Trigonal Au2AgSi from first principles

Au2AgSi was modelled from Au2AgAl (R-3m) by replacing Al by Si.

Method
The DFT code relaxed the cell in PBEsol, with the DFT code's soft PAW datasets, plane waves to 420 eV, Gaussian smearing of 0.1 eV. A copy was also relaxed with the hybrid HSE06.

Computing times, on virtual CPUs of a shared AMD EPYC server
Method | k-points | One run
PBEsol | 15×15×15 | 66 s on 1 CPU
HSE06 | 12×12×12 | 52 s on 12 CPUs
One run is the wall time to compute the 4-atom cell from scratch, at fixed geometry with those k-points, plus any analysis of its bands, orbitals and charges, which differs between methods.

The plasma energy is the unscreened one, from the bands' slopes on the Fermi surface, which was sampled on a fine grid of its own, and not on the k-mesh. It is not the plasmon's energy, which is shifted by transitions between bands. Among metals that have been measured, Drude fits to optical data mostly come within 10% of such values for simple and noble metals. They are up to about 40% lower for transition metals and their compounds, and lower still for strongly correlated ones. The mean over directions is a root mean square. Spin-orbit coupling can matter with Au: in tests on metals with 5d elements, it lowered the plasma energy by 5% typically and 17% at most. The resistivity is only the part that phonons cause in a perfect, ordered crystal, by the Boltzmann equation with harmonic phonons and no thermal expansion. In tests, half of 74 compounds measured 1.1 to 2 times r2SCAN's value, or 1.2 to 2.1 times PBEsol's, in part from their defects. A quarter measured more, carbides often several times as much, and a few about a third less than was computed. Spin-orbit coupling is left out, and can matter with Au: in tests with Ta, W, Re, Ir and Pt, leaving it out put the resistivity 4 to 36% low. The mean over directions is the inverse of the mean conductivity, and is near a polycrystal's value. HSE06 tends to make a metal's bands too wide and its moments too large, so a GGA is often nearer to measurement.

Structure
{"space_group": "R-3m (No. 166, hexagonal axes)", "abc_angstrom": [2.983, 2.983, 25.619], "angles": [90, 90, 120], "sites": [["Si", "3b", 0, 0, 0.5], ["Ag", "3a", 0, 0, 0], ["Au", "6c", 0, 0, 0.243]]}

Properties
Method | Formation energy (eV/atom) | Volume per atom (Å³) | Resistivity from phonons at 300 K (mean over directions), in μΩ cm | Drude plasma energy (mean over directions), in eV
PBEsol | 0.031 | 16.45 | 12.86 | 7.10
HSE06 | 0.120 | 16.93 | n/a | n/a

It has no band gap in PBEsol. It has none in HSE06 either.

Stability
At 0 K, PBEsol finds no imaginary vibration in a supercell of 500 atoms, though the machine-learned potential MACE-MPA-0 finds a vibration that is very soft or unstable. In PBEsol it is unstable against its elements.